Relaxed structures from a DFT study of Rh on Ti's site in TiO2 (I41/amd)

They can include metastable forms and reference structures, such as a clean host or a free molecule. Learned potentials proposed many of the starting structures, and made any amorphous part.

A periodic cell (O48RhTi23, charge -1), relaxed in r2SCAN:
72
Lattice="0 0 9.58 -7.5551 7.5551 0 -9.4438 -1.8888 4.79" pbc="T T T"
Ti -3.781 2.83 1.179
Ti -7.562 6.61 1.215
O -5.684 2.831 1.606
O -9.459 6.591 1.612
O -7.557 2.841 3.192
O -3.789 2.842 3.185
O -11.34 6.608 3.188
O -7.558 6.612 3.192
Ti -5.671 -0.945 3.594
Ti -9.445 2.828 3.619
Ti -5.67 2.842 3.59
Ti -9.454 6.611 3.599
O -9.446 0.942 3.961
O -5.661 0.948 3.992
O -1.904 0.948 3.989
O -13.219 4.722 3.995
O -9.448 4.73 4
O -5.668 4.731 3.999
O -9.446 -1.016 5.601
O -5.655 -0.951 5.572
O -13.24 2.84 5.571
O -5.646 2.849 5.574
O -9.445 2.901 5.605
O -9.434 6.629 5.576
Rh -9.443 0.943 5.989
Ti -5.666 0.951 5.974
Ti -1.883 0.95 5.988
Ti -13.222 4.723 5.987
Ti -9.442 4.72 6.002
Ti -5.665 4.728 5.988
O -11.402 0.94 6.376
O -3.758 0.949 6.398
O -7.484 0.952 6.372
O -15.103 4.706 6.404
O -11.34 4.747 6.405
O -7.541 4.753 6.403
O -9.44 0.946 8.023
O -5.652 0.935 7.973
O -1.885 0.928 7.98
O -13.22 4.716 7.981
O -9.44 4.712 7.983
O -5.657 4.711 7.978
Ti -11.337 0.94 8.35
Ti -7.556 0.942 8.355
Ti -3.776 0.932 8.377
Ti -15.107 4.728 8.382
Ti -11.333 4.713 8.385
Ti -7.545 4.715 8.388
O -7.538 -0.947 8.785
O -11.336 2.835 8.787
O -7.532 2.831 8.783
O -3.77 2.829 8.782
O -11.322 6.602 8.788
O -7.543 6.6 8.789
O -11.334 0.948 10.362
O -7.566 0.941 10.359
O -3.807 0.93 10.364
O -15.109 4.728 10.37
O -11.343 4.717 10.371
O -7.568 4.703 10.367
Ti -7.56 -0.937 10.778
Ti -11.327 2.824 10.776
Ti -7.561 2.828 10.777
Ti -11.336 6.608 10.778
O -9.438 -0.932 11.193
O -5.671 -0.943 11.185
O -13.217 2.844 11.184
O -9.448 2.83 11.196
O -7.551 -0.954 12.768
O -11.336 2.836 12.769
Ti -9.444 -0.954 13.197
Ti -13.214 2.835 13.172

A periodic cell (O48RhTi23, charge +3, atomic moments summing to 1.9 μB), relaxed in r2SCAN:
72
Lattice="0 0 9.58 -7.5551 7.5551 0 -9.4438 -1.8888 4.79" pbc="T T T"
Ti -3.871 2.846 1.151
Ti -7.549 6.519 1.249
O -5.688 2.839 1.591
O -9.438 6.646 1.608
O -3.759 2.834 3.138
O -7.559 2.78 3.19
O -7.555 6.541 3.201
O -11.32 6.589 3.184
Ti -5.646 -0.953 3.594
Ti -5.688 2.829 3.602
Ti -9.459 2.907 3.562
Ti -9.444 6.628 3.585
O -5.604 0.944 3.985
O -1.835 0.947 3.993
O -13.21 4.721 3.996
O -9.448 4.706 4.041
O -5.645 4.708 4
O -9.441 0.936 4.066
O -5.688 -0.939 5.581
O -13.216 2.836 5.58
O -9.437 2.806 5.639
O -5.701 2.829 5.577
O -9.451 6.629 5.59
O -9.44 -0.916 5.652
Ti -5.582 0.94 5.942
Rh -9.448 0.938 5.989
Ti -1.866 0.965 5.986
Ti -13.222 4.723 5.989
Ti -5.67 4.719 5.989
Ti -9.453 4.802 6.038
O -7.591 0.941 6.324
O -11.299 0.95 6.322
O -3.761 0.953 6.38
O -15.115 4.746 6.397
O -11.334 4.72 6.395
O -7.562 4.717 6.4
O -9.445 0.941 7.912
O -5.68 0.935 7.932
O -1.881 0.975 7.984
O -13.22 4.712 7.977
O -5.672 4.73 7.978
O -9.442 4.766 7.989
Ti -7.474 0.926 8.425
Ti -3.753 0.949 8.391
Ti -11.41 0.963 8.43
Ti -15.1 4.7 8.382
Ti -11.341 4.741 8.386
Ti -7.551 4.7 8.373
O -7.588 -0.948 8.776
O -11.291 2.831 8.781
O -7.593 2.825 8.778
O -3.825 2.83 8.773
O -11.344 6.619 8.79
O -7.549 6.623 8.833
O -7.561 0.937 10.353
O -11.347 0.953 10.356
O -3.757 0.955 10.367
O -15.12 4.723 10.375
O -11.333 4.726 10.377
O -7.561 4.703 10.384
Ti -7.526 -0.974 10.776
Ti -7.586 2.805 10.777
Ti -11.358 2.862 10.779
Ti -11.326 6.616 10.776
O -9.438 -0.942 11.2
O -5.666 -0.928 11.181
O -13.225 2.842 11.182
O -9.453 2.844 11.2
O -7.55 -0.918 12.774
O -11.328 2.786 12.776
Ti -9.425 -1.026 13.126
Ti -13.233 2.845 13.171

A periodic cell (O48RhTi23, atomic moments summing to 1 μB), relaxed in r2SCAN:
72
Lattice="0 0 9.58 -7.5551 7.5551 0 -9.4438 -1.8888 4.79" pbc="T T T"
Ti -3.791 2.832 1.158
Ti -7.558 6.609 1.214
O -5.686 2.838 1.603
O -9.453 6.597 1.611
O -7.564 2.832 3.188
O -3.802 2.833 3.19
O -11.332 6.609 3.187
O -7.558 6.599 3.188
Ti -5.662 -0.95 3.59
Ti -9.455 2.827 3.602
Ti -5.7 2.849 3.589
Ti -9.448 6.604 3.597
O -9.446 0.943 4.004
O -5.664 0.948 3.992
O -1.872 0.943 3.992
O -13.216 4.722 3.991
O -9.446 4.71 4.015
O -5.674 4.731 3.995
O -9.445 -0.966 5.611
O -5.646 -0.951 5.569
O -13.248 2.84 5.568
O -5.651 2.848 5.57
O -9.445 2.852 5.612
O -9.444 6.613 5.581
Ti -5.652 0.948 5.95
Rh -9.442 0.943 6.045
Ti -1.882 0.946 5.985
Ti -13.221 4.721 5.986
Ti -9.442 4.725 6.006
Ti -5.669 4.726 5.986
O -11.407 0.942 6.39
O -3.758 0.947 6.397
O -7.479 0.953 6.392
O -15.106 4.722 6.4
O -11.337 4.73 6.402
O -7.547 4.75 6.402
O -9.445 0.941 7.942
O -5.644 0.936 7.983
O -1.881 0.933 7.978
O -13.22 4.715 7.981
O -9.439 4.718 7.98
O -5.666 4.711 7.977
Ti -11.417 0.943 8.375
Ti -7.472 0.943 8.376
Ti -3.745 0.929 8.38
Ti -15.107 4.727 8.378
Ti -11.335 4.715 8.382
Ti -7.549 4.728 8.389
O -7.562 -0.94 8.781
O -11.315 2.826 8.783
O -7.558 2.833 8.783
O -3.768 2.83 8.781
O -11.315 6.601 8.785
O -7.545 6.62 8.803
O -11.347 0.944 10.361
O -7.556 0.944 10.36
O -3.804 0.93 10.361
O -15.111 4.73 10.367
O -11.342 4.715 10.368
O -7.567 4.718 10.372
Ti -7.551 -0.945 10.777
Ti -11.335 2.832 10.777
Ti -7.561 2.831 10.772
Ti -11.331 6.609 10.775
O -9.438 -0.925 11.201
O -5.667 -0.945 11.181
O -13.222 2.846 11.18
O -9.451 2.824 11.201
O -7.547 -0.951 12.766
O -11.34 2.829 12.764
Ti -9.43 -0.941 13.181
Ti -13.222 2.84 13.167

A periodic cell (O48RhTi23, charge +2, atomic moments summing to 2.8 μB), relaxed in r2SCAN:
72
Lattice="0 0 9.58 -7.5551 7.5551 0 -9.4438 -1.8888 4.79" pbc="T T T"
Ti -3.841 2.841 1.155
Ti -7.551 6.557 1.244
O -5.681 2.84 1.593
O -9.448 6.621 1.61
O -7.558 2.784 3.191
O -3.77 2.834 3.153
O -11.327 6.602 3.186
O -7.557 6.569 3.194
Ti -5.658 -0.954 3.595
Ti -5.689 2.834 3.601
Ti -9.455 2.912 3.573
Ti -9.452 6.633 3.585
O -5.625 0.945 3.988
O -1.845 0.947 3.993
O -13.213 4.719 3.993
O -9.442 4.715 4.029
O -5.661 4.715 3.998
O -9.442 0.944 4.073
O -9.441 -0.937 5.62
O -5.676 -0.944 5.576
O -13.222 2.835 5.575
O -9.444 2.831 5.621
O -5.68 2.834 5.574
O -9.451 6.626 5.589
Ti -5.608 0.939 5.945
Rh -9.447 0.949 5.989
Ti -1.868 0.962 5.991
Ti -13.221 4.721 5.987
Ti -5.668 4.721 5.988
Ti -9.45 4.781 6.034
O -11.326 0.941 6.351
O -7.566 0.944 6.352
O -3.768 0.953 6.383
O -15.109 4.727 6.399
O -11.337 4.728 6.399
O -7.555 4.731 6.402
O -9.444 0.943 7.909
O -5.671 0.932 7.945
O -1.881 0.968 7.984
O -13.219 4.714 7.982
O -9.438 4.746 7.985
O -5.667 4.718 7.978
Ti -7.477 0.924 8.405
Ti -3.755 0.941 8.389
Ti -11.409 0.959 8.408
Ti -15.1 4.705 8.381
Ti -11.34 4.734 8.383
Ti -7.545 4.697 8.379
O -7.583 -0.946 8.778
O -11.295 2.828 8.78
O -7.579 2.825 8.781
O -3.803 2.828 8.778
O -11.327 6.612 8.786
O -7.547 6.614 8.817
O -11.339 0.95 10.355
O -7.566 0.941 10.353
O -3.783 0.946 10.363
O -15.114 4.725 10.373
O -11.342 4.722 10.372
O -7.561 4.712 10.381
Ti -7.537 -0.965 10.778
Ti -7.576 2.816 10.777
Ti -11.35 2.853 10.777
Ti -11.332 6.613 10.776
O -9.441 -0.941 11.202
O -5.671 -0.938 11.182
O -13.221 2.841 11.182
O -9.45 2.848 11.199
O -7.554 -0.916 12.775
O -11.326 2.792 12.773
Ti -9.429 -1.026 13.156
Ti -13.227 2.841 13.171

A periodic cell (O48RhTi23, charge +1, atomic moments summing to 1.9 μB), relaxed in r2SCAN:
72
Lattice="0 0 9.58 -7.5551 7.5551 0 -9.4438 -1.8888 4.79" pbc="T T T"
Ti -3.833 2.828 1.159
Ti -7.58 6.57 1.236
O -5.705 2.825 1.604
O -9.469 6.607 1.624
O -7.576 2.824 3.195
O -3.808 2.818 3.18
O -11.348 6.582 3.195
O -7.581 6.567 3.21
Ti -5.679 -0.969 3.601
Ti -9.475 2.815 3.579
Ti -5.714 2.837 3.601
Ti -9.469 6.587 3.606
O -9.468 0.936 4.017
O -5.672 0.935 3.998
O -1.888 0.923 4.01
O -13.237 4.708 4.005
O -5.677 4.715 4.007
O -9.469 4.679 4.056
O -5.674 -0.959 5.581
O -13.271 2.827 5.582
O -5.693 2.833 5.58
O -9.468 6.605 5.604
O -9.466 -0.923 5.659
O -9.458 2.795 5.665
Ti -5.661 0.936 5.945
Rh -9.467 0.944 6.044
Ti -1.907 0.958 5.998
Ti -13.248 4.712 5.996
Ti -5.693 4.716 5.996
Ti -9.469 4.764 6.028
O -11.392 0.93 6.386
O -7.54 0.934 6.385
O -3.79 0.938 6.395
O -15.135 4.734 6.409
O -11.357 4.694 6.409
O -7.578 4.719 6.414
O -9.465 0.93 7.945
O -5.677 0.927 7.975
O -1.906 0.928 7.986
O -13.242 4.707 7.988
O -9.46 4.735 8
O -5.693 4.721 7.988
Ti -11.44 0.928 8.398
Ti -7.485 0.932 8.399
Ti -3.77 0.915 8.389
Ti -15.128 4.712 8.391
Ti -11.358 4.702 8.389
Ti -7.573 4.724 8.4
O -7.59 -0.95 8.794
O -11.332 2.811 8.791
O -7.587 2.83 8.795
O -3.801 2.819 8.786
O -11.349 6.592 8.795
O -7.569 6.631 8.842
O -11.363 0.936 10.372
O -7.581 0.936 10.371
O -3.813 0.928 10.369
O -15.143 4.719 10.38
O -11.36 4.707 10.381
O -7.588 4.714 10.393
Ti -7.563 -0.961 10.787
Ti -11.37 2.838 10.788
Ti -7.581 2.811 10.777
Ti -11.355 6.603 10.781
O -5.687 -0.951 11.189
O -9.461 -0.928 11.214
O -13.248 2.826 11.187
O -9.472 2.811 11.214
O -7.566 -0.962 12.776
O -11.362 2.822 12.776
Ti -9.447 -0.948 13.167
Ti -13.249 2.827 13.177

A periodic cell (O96RhTi47, charge -1), relaxed in r2SCAN:
144
Lattice="0 -7.5551 9.58 0 7.5551 9.58 -11.3326 -7.5551 0" pbc="T T T"
O -3.781 -2.833 0.785
Ti -7.549 -4.724 1.183
Ti -0.001 -0.951 1.21
O -5.646 -4.721 1.61
O -1.901 -0.969 1.614
O -7.539 -4.724 3.185
O -3.769 -4.722 3.191
O 0 -0.951 3.197
O -3.782 -0.947 3.188
Ti -9.441 -8.5 3.595
Ti -9.444 -4.72 3.56
Ti -5.663 -4.721 3.588
Ti -1.892 -0.949 3.594
O -9.429 -6.614 3.991
O -5.662 -6.61 4
O -5.662 -2.831 4
O -1.887 -2.837 4.007
O -1.902 0.939 3.99
O -9.447 -8.495 5.585
O -9.445 -4.72 5.567
O -5.663 -4.721 5.582
O -1.884 -4.723 5.591
O -5.668 -0.943 5.583
O -1.889 -0.943 5.583
O -1.893 2.832 5.567
Ti -9.451 -10.383 5.995
Ti -9.445 -6.602 5.977
Ti -5.665 -6.609 5.986
Ti -9.445 -2.836 5.977
Ti -5.665 -2.833 5.986
Ti -1.884 -2.832 5.996
Ti -1.889 0.949 5.977
O -7.554 -6.606 6.388
O -3.777 -6.61 6.392
O -7.554 -2.835 6.388
O -3.777 -2.829 6.391
O -0.001 -2.829 6.406
O -3.78 0.949 6.389
O -0.001 0.951 6.383
O -0.001 4.717 6.382
O -9.439 -10.377 7.982
O -9.443 -6.605 7.967
O -5.67 -6.612 7.971
O -1.894 -6.625 7.982
O -9.444 -2.84 7.967
O -5.67 -2.832 7.971
O -1.895 -2.819 7.981
O -5.664 0.942 7.971
O -1.89 0.95 7.966
O -1.89 4.715 7.967
Ti -7.555 -10.387 8.381
Ti -7.558 -6.611 8.378
Ti -3.779 -6.611 8.381
Ti -0.001 -6.614 8.414
Ti -7.558 -2.838 8.378
Ti -3.779 -2.825 8.381
Ti -0.001 -2.834 8.415
Ti -7.555 0.938 8.381
Ti -3.776 0.95 8.378
Ti 0 0.945 8.378
Ti -0.001 4.719 8.377
O -7.554 -8.495 8.783
O -3.777 -8.503 8.783
O -7.556 -4.724 8.786
O -3.783 -4.719 8.776
O -0.001 -4.722 8.75
O -7.554 -0.953 8.784
O -3.777 -0.935 8.784
O 0 -0.93 8.785
O -3.776 2.836 8.786
O 0.001 2.833 8.776
O 0.001 6.597 8.783
O -7.531 -10.378 10.359
O 0.001 -6.679 10.392
O -7.555 -6.609 10.364
O -3.805 -6.62 10.359
O -7.555 -2.839 10.364
O -3.803 -2.817 10.36
O -0.002 -2.765 10.394
O -7.532 0.929 10.359
O -3.781 0.951 10.364
O -0.002 0.962 10.358
O -0.002 4.706 10.358
Ti -7.554 -8.498 10.776
Ti -3.78 -8.5 10.776
Ti -7.56 -4.724 10.779
Ti -3.787 -4.718 10.761
Rh -0.001 -4.722 10.777
Ti -7.554 -0.95 10.776
Ti -3.779 -0.937 10.777
Ti 0 -0.938 10.79
Ti -3.774 2.837 10.779
Ti -0.001 2.833 10.773
O -9.376 -12.277 11.16
O -9.432 -8.473 11.195
O -5.667 -8.498 11.188
O -9.447 -4.721 11.191
O -5.688 -4.721 11.19
O -1.959 -4.721 11.162
O -9.432 -0.971 11.196
O -5.667 -0.943 11.189
O -1.901 -0.916 11.196
O -1.887 2.834 11.191
O -7.551 -8.495 12.768
O -7.564 -4.721 12.771
O -3.795 -4.718 12.766
O 0 -4.721 12.804
O -7.551 -0.947 12.768
O -3.782 -0.941 12.769
O 0 -0.938 12.777
O -0.001 2.833 12.77
Ti -1.893 -4.725 13.138
Ti -9.441 -8.494 13.175
Ti -5.667 -8.498 13.173
Ti -9.448 -4.719 13.18
Ti -5.672 -4.72 13.169
Ti -5.667 -0.943 13.173
Ti -1.892 -0.944 13.175
Ti -1.886 2.832 13.18
O -9.428 -10.38 13.571
O -9.443 -6.605 13.587
O -5.668 -6.61 13.58
O -9.443 -2.834 13.587
O -5.67 -2.831 13.58
O -1.902 -2.829 13.572
O -1.887 0.946 13.588
O -9.448 -8.499 15.164
O -9.453 -4.719 15.171
O -5.674 -4.72 15.163
O -5.668 -0.943 15.163
O -1.89 -0.948 15.165
Ti -9.45 -6.61 15.575
Ti -5.67 -6.608 15.566
Ti -5.67 -2.832 15.567
Ti -1.89 -2.841 15.557
Ti -1.883 0.94 15.575
O -7.557 -6.611 15.971
O -7.558 -2.83 15.972
O -3.781 -2.835 15.968
O -0.001 0.942 15.986
O -9.439 -6.624 17.561
O -5.664 -2.832 17.551
Ti -3.775 -2.832 17.958
O -7.548 -4.725 18.356

A periodic cell (O96RhTi47, charge +1, atomic moments summing to 1.9 μB), relaxed in r2SCAN:
144
Lattice="0 -7.5551 9.58 0 7.5551 9.58 -11.3326 -7.5551 0" pbc="T T T"
O -3.768 -2.83 0.789
Ti -7.512 -4.724 1.151
O -5.648 -4.72 1.6
O -1.89 -0.933 1.605
O -7.537 -4.724 3.175
O -3.767 -4.722 3.185
O 0 -0.962 3.192
O -3.777 -0.941 3.186
Ti -9.438 -8.498 3.592
Ti -9.354 -4.724 3.603
Ti -5.633 -4.723 3.595
Ti -5.666 -0.944 3.593
Ti -1.895 -0.946 3.594
O -9.459 -6.605 3.992
O -5.66 -6.611 3.997
O -5.662 -2.834 3.996
O -1.89 -2.835 4.002
O -1.871 0.947 3.992
O -9.445 -8.496 5.58
O -9.443 -4.721 5.573
O -5.662 -4.722 5.577
O -1.888 -4.724 5.585
O -5.667 -0.944 5.579
O -1.89 -0.942 5.58
O -1.893 2.833 5.573
Ti -9.434 -10.386 5.988
Ti -9.443 -6.616 5.99
Ti -5.67 -6.612 5.985
Ti -9.448 -2.829 5.987
Ti -5.673 -2.832 5.984
Ti -1.902 -2.834 5.986
Ti -5.658 0.943 5.984
Ti -1.883 0.941 5.987
O -7.559 -6.606 6.392
O -3.78 -6.613 6.389
O -7.56 -2.838 6.392
O -3.781 -2.83 6.389
O -0.001 -2.838 6.406
O -3.772 0.949 6.392
O 0 0.946 6.402
O 0 4.721 6.402
O -9.44 -10.384 7.974
O -9.448 -6.623 7.976
O -5.671 -6.612 7.971
O -1.893 -6.615 7.974
O -9.449 -2.822 7.976
O -5.671 -2.832 7.971
O -1.894 -2.829 7.975
O -5.661 0.943 7.971
O -1.882 0.934 7.976
O -1.883 4.733 7.976
Ti -7.551 -10.38 8.375
Ti -7.554 -6.613 8.382
Ti -3.781 -6.619 8.375
Ti -7.556 -2.835 8.381
Ti -3.784 -2.821 8.375
Ti -0.004 -2.838 8.358
Ti -7.548 0.932 8.376
Ti -3.776 0.946 8.381
Ti 0.001 0.938 8.382
Ti 0 4.729 8.382
O -7.55 -8.499 8.785
O -3.78 -8.501 8.785
O -7.565 -4.723 8.786
O -3.79 -4.721 8.774
O 0 -4.722 8.79
O 0.001 -0.969 8.824
O -7.551 -0.949 8.785
O -3.78 -0.94 8.785
O -3.766 2.834 8.786
O 0.001 2.833 8.795
O 0 6.635 8.823
O -7.539 -10.385 10.36
O -7.564 -6.614 10.368
O -3.795 -6.614 10.359
O 0.001 -6.58 10.433
O -0.001 -2.864 10.434
O -7.564 -2.836 10.369
O -3.795 -2.827 10.359
O -7.537 0.938 10.359
O -3.769 0.947 10.369
O 0.001 0.943 10.381
O -0.001 4.724 10.38
Ti -3.819 -4.721 10.73
Ti -11.331 -8.464 10.805
Ti -7.55 -8.502 10.774
Ti -3.781 -8.498 10.774
Ti -7.569 -4.725 10.769
Rh 0.001 -4.721 10.832
Ti -7.551 -0.948 10.774
Ti -3.781 -0.941 10.774
Ti -3.763 2.836 10.769
Ti 0.001 2.834 10.78
Ti -0.001 6.577 10.805
O -9.399 -12.278 11.164
O -9.442 -8.51 11.186
O -5.666 -8.5 11.184
O -9.45 -4.722 11.187
O -5.684 -4.723 11.18
O -1.932 -4.723 11.164
O -1.89 -0.954 11.185
O -9.442 -0.935 11.185
O -5.666 -0.945 11.183
O -1.881 2.833 11.187
O 0.001 -4.721 12.73
O -11.331 -8.483 12.773
O -7.554 -8.502 12.766
O -7.564 -4.723 12.765
O -3.794 -4.721 12.755
O -7.554 -0.942 12.765
O -3.776 -0.949 12.766
O 0.001 2.834 12.769
Ti -9.437 -8.498 13.175
Ti -9.45 -4.72 13.18
Ti -5.699 -4.721 13.175
Ti -1.979 -4.721 13.182
Ti -5.666 -0.945 13.172
Ti -1.893 -0.946 13.173
Ti -1.882 2.831 13.18
O -9.457 -10.391 13.572
O -9.441 -6.609 13.583
O -5.669 -6.61 13.577
O -9.441 -2.832 13.582
O -5.67 -2.834 13.577
O -1.869 -2.839 13.572
O -1.888 0.943 13.581
O -9.444 -8.501 15.16
O -9.445 -4.72 15.165
O -5.67 -4.722 15.157
O -5.667 -0.944 15.159
O -1.889 -0.948 15.161
Ti -9.431 -6.61 15.567
Ti -5.662 -2.832 15.566
Ti -1.888 -2.83 15.57
Ti -1.898 0.942 15.567
O -7.551 -6.614 15.969
O -7.552 -2.83 15.969
O -3.773 -2.837 15.972
O 0.001 0.95 15.986
O -9.438 -6.616 17.555
O -5.661 -2.832 17.551
Ti -11.33 -6.605 17.939
Ti -3.778 -2.831 17.962
O -7.541 -4.723 18.354

A periodic cell (O96RhTi47, charge +3, atomic moments summing to 1.8 μB), relaxed in r2SCAN:
144
Lattice="0 -7.5551 9.58 0 7.5551 9.58 -11.3326 -7.5551 0" pbc="T T T"
O -3.753 -2.83 0.788
Ti -7.458 -4.724 1.134
O -5.645 -4.722 1.585
O -1.881 -0.921 1.601
O -7.558 -4.724 3.143
O -3.775 -4.724 3.179
O 0.001 -1 3.201
O -3.775 -0.942 3.18
Ti -9.431 -8.503 3.595
Ti -9.344 -4.724 3.642
Ti -5.629 -4.726 3.604
Ti -1.901 -0.953 3.596
Ti -5.666 -0.947 3.591
O -9.493 -6.601 3.979
O -5.671 -6.611 3.992
O -5.672 -2.838 3.992
O -1.903 -2.84 4.004
O -1.837 0.949 3.98
O -9.433 -8.495 5.578
O -9.418 -4.722 5.566
O -5.657 -4.725 5.571
O -1.874 -4.728 5.585
O -5.666 -0.948 5.572
O -1.899 -0.945 5.579
O -1.916 2.829 5.567
Ti -9.429 -10.396 5.983
Ti -9.435 -6.629 5.994
Ti -5.67 -6.618 5.982
Ti -9.445 -2.821 5.99
Ti -5.679 -2.832 5.981
Ti -1.913 -2.841 5.981
Ti -5.651 0.936 5.979
Ti -1.886 0.926 5.99
O -7.557 -6.606 6.388
O -3.775 -6.622 6.396
O -7.559 -2.842 6.388
O -3.777 -2.83 6.395
O -0.001 -2.797 6.398
O -3.773 0.947 6.387
O 0.001 0.956 6.396
O -0.001 4.705 6.396
O -9.454 -10.439 7.986
O -9.448 -6.623 7.968
O -5.669 -6.624 7.971
O -1.878 -6.565 7.987
O -1.881 -2.884 7.988
O -9.45 -2.826 7.968
O -5.671 -2.825 7.971
O -5.66 0.932 7.97
O -1.882 0.934 7.968
O -1.884 4.73 7.968
Ti -0.005 -2.743 8.324
Ti -7.548 -10.38 8.376
Ti -7.551 -6.614 8.379
Ti -3.786 -6.621 8.376
Ti -7.556 -2.836 8.378
Ti -3.791 -2.823 8.376
Ti -7.54 0.931 8.378
Ti -3.777 0.944 8.378
Ti 0 0.964 8.362
Ti -0.001 4.696 8.362
O -7.562 -8.505 8.784
O -3.772 -8.497 8.785
O -7.561 -4.725 8.784
O -3.828 -4.723 8.77
O 0 -0.953 8.82
O -7.56 -0.946 8.784
O -3.771 -0.947 8.784
O -3.772 2.833 8.784
O 0 2.83 8.793
O 0 6.614 8.823
O -11.331 -12.284 8.86
O -11.331 -14.157 10.449
O -7.571 -10.396 10.368
O -11.331 -6.604 10.377
O -7.575 -6.617 10.367
O -3.756 -6.606 10.369
O 0 -2.85 10.437
O -7.578 -2.833 10.368
O -3.759 -2.838 10.367
O -7.568 0.946 10.367
O -3.756 0.941 10.367
O 0.001 4.705 10.379
Ti -3.875 -4.721 10.714
Ti -7.549 -8.502 10.771
Ti -3.783 -8.499 10.771
Ti -7.589 -4.726 10.76
Rh 0.001 -4.727 10.776
Ti -11.33 -1.036 10.838
Ti -7.547 -0.95 10.77
Ti -3.782 -0.941 10.77
Ti 0.001 -0.871 10.836
Ti -3.743 2.834 10.759
Ti 0 2.825 10.801
O -9.466 -12.278 11.109
O -1.864 -4.723 11.106
O -9.449 -8.525 11.182
O -5.665 -8.501 11.172
O -9.451 -4.725 11.191
O -5.687 -4.725 11.165
O -1.883 -0.969 11.182
O -9.45 -0.918 11.179
O -5.665 -0.948 11.172
O -1.881 2.829 11.19
O -3.773 -4.723 12.723
O 0 -4.724 12.697
O -7.556 -8.505 12.761
O -7.556 -4.724 12.759
O -3.776 -0.951 12.761
O -7.556 -0.941 12.76
O 0.001 -0.898 12.78
O 0.001 2.83 12.773
Ti -9.431 -8.495 13.174
Ti -9.446 -4.72 13.182
Ti -5.703 -4.723 13.184
Ti -1.989 -4.723 13.226
Ti -5.666 -0.947 13.171
Ti -1.902 -0.945 13.174
Ti -1.886 2.828 13.181
O -9.494 -10.397 13.56
O -9.429 -6.609 13.584
O -5.659 -6.611 13.572
O -9.431 -2.834 13.582
O -5.662 -2.837 13.572
O -1.839 -2.846 13.558
O -1.901 0.941 13.584
O -9.432 -8.505 15.158
O -9.46 -4.721 15.164
O -5.675 -4.724 15.15
O -1.899 -0.953 15.158
O -5.667 -0.947 15.152
Ti -9.414 -6.61 15.56
Ti -5.662 -2.831 15.561
Ti -1.897 -2.819 15.575
Ti -1.905 0.946 15.562
O -11.331 -6.655 15.977
O -7.554 -6.619 15.975
O -7.558 -2.827 15.975
O -3.776 -2.842 15.968
O -9.45 -6.566 17.569
O -5.663 -2.824 17.551
Ti -11.328 -6.709 17.895
Ti -3.783 -2.833 17.96
O -7.505 -4.724 18.35
